Relaxed structures: ScNi2

In ScNi2, every Ni atom was replaced by Al, Co or Ir. Each began in the structure of ScNi2, and the atoms and the lattice relaxed within its symmetry.

ScIr2 (Fd-3m), relaxed in PBE (GPAW):
{"group": "Fd-3m", "origin": 2, "cell": {"a": 7.396}, "sites": [["Ir", "16d", 0, 0, 0.5], ["Sc", "8a", 0.125, 0.125, 0.125]]}

ScIr2 (Fd-3m), held on the lattice of ScNi2, relaxed in PBE (GPAW):
{"group": "Fd-3m", "origin": 2, "cell": {"a": 6.911}, "sites": [["Ir", "16d", 0, 0, 0.5], ["Sc", "8a", 0.125, 0.125, 0.125]]}
